Monoclinic Lu4N3Cl2F from first principles

Lu4N3Cl2F was modelled from Lu4N3F3 (Pm; itself made from La2O3 by substitution) by replacing 66.7% of the F by Cl in an ordered pattern.

Method
PBEsol: plane-wave DFT (VASP), gave the structure
SevenNet-0: machine-learned potential, relaxed for itself

Computing times, on virtual CPUs of a shared server
Method | k-points | One run
PBEsol (VASP) | 5×8×4 | 4.5 min on 1 CPU
SevenNet-0 | n/a | under 1 s on 1 CPU
One run is the wall time to compute the 10-atom cell from scratch, at fixed geometry with those k-points, plus any analysis of its bands, orbitals and charges, which differs between methods.

The cell's proportions changed by 30% as it relaxed. A machine-learned potential finds that this structure, once disturbed, distorts and gains at least 65 meV per atom. PBEsol (VASP): With the Lu_3 pseudopotential, Lu's bonds to O and F come out up to about 1% shorter than in all-electron runs with the same functional, and volumes up to 4% smaller.

Structure
Monoclinic, Pm (No. 6), with a = 6.389 Å, b = 3.526 Å, c = 7.060 Å, β = 90.7°
N 1a (0.330, 0, 0.620), 1b (0.150, 1/2, 0.326), 1b (0.541, 1/2, 0.035)
F 1b (0.796, 1/2, 0.719)
Cl 1a (0.737, 0, 0.415), 1a (0.034, 0, 0.964)
Lu 1b (0.853, 1/2, 0.179), 1a (0.577, 0, 0.832), 1a (0.343, 0, 0.284), 1b (0.139, 1/2, 0.626)

Properties
Property | Method and value
Band gap (eV) | PBEsol gives 1.17
Formation energy (eV/atom) | PBEsol gives −2.100, SevenNet-0 gives −2.065
Volume per atom (Å³) | PBEsol gives 15.90, SevenNet-0 gives 16.67
Harmonic-mean electron mass (m_e) | PBEsol gives 0.650
Harmonic-mean hole mass (m_e) | PBEsol gives 1.05

In PBEsol the gap is indirect; the valence edge is mainly N p and Lu p; the conduction edge is mainly Lu d.

Stability
At 0 K, SevenNet-0 finds it unstable against strain.